Computed properties of Sn3PtS4Se2Te2 (Cm)

This crystal was derived from Pt2S2SeTe (Pm; itself made from PtSSe by substitution) by replacing 75% of the Pt by Sn in an ordered pattern.

How was it computed?
Our DFT code relaxed the cell in r2SCAN+D3(BJ), with our DFT code's soft PAW datasets, plane waves to 500 eV, Gaussian smearing of 0.1 eV. That geometry also served for the hybrid HSE06+D3(BJ) (VASP). A copy was also relaxed with rVV10 (our DFT code).

Computing times, on virtual CPUs of a shared AMD EPYC server
Method | k-points | One run
r2SCAN+D3(BJ) (our DFT code) | 6×6×6 | 2.2 min on 2 CPUs
rVV10 (our DFT code) | 6×6×6 | 2.3 min on 2 CPUs
HSE06+D3(BJ) (VASP) | 3×3×3 | not given
One run is the wall time to compute the 12-atom cell from scratch, at fixed geometry with those k-points, plus any analysis of its bands, orbitals and charges, which differs between methods.

Spin-orbit coupling is left out of the properties listed below, though the crystal holds Pt and Te. The formation energy's elemental references include the S8 molecule.

Where are the atoms?
Monoclinic, Cm (No. 8), with a = 12.146 Å, b = 7.562 Å, c = 8.912 Å, β = 132.7°
S 2a (0.0653, 0, 0.859), 2a (0.5388, 0, 0.830), 4b (0.2948, 0.235, 0.326)
Se 2a (0.6067, 0, 0.479), 2a (0.1207, 0, 0.497)
Te 4b (0.3890, 0.238, 0.011)
Sn 4b (0.0732, 0.250, 0.661), 2a (0.8232, 0, 0.172)
Pt 2a (0.3315, 0, 0.168)

What is known of its stability?
At 0 K, r2SCAN+D3(BJ) finds no imaginary vibration at the zone centre. Its r2SCAN+D3(BJ) energy of mixing from Pt2S2SeTe and Sn2S2SeTe in the Pm structure is −22 meV/atom.

What does the calculation predict?
Property | r2SCAN+D3(BJ) | HSE06+D3(BJ) | rVV10
Band gap (eV) | 0.63 | 1.06 | 0.28
Formation energy (eV/atom) | −0.425 | n/a | −0.337
Volume per atom (Å³) | 25.05 | n/a | 25.63
Bulk modulus (GPa) | n/a | n/a | 37
Harmonic-mean electron mass (m_e) | 0.416 | n/a | n/a

In r2SCAN+D3(BJ) the gap is indirect.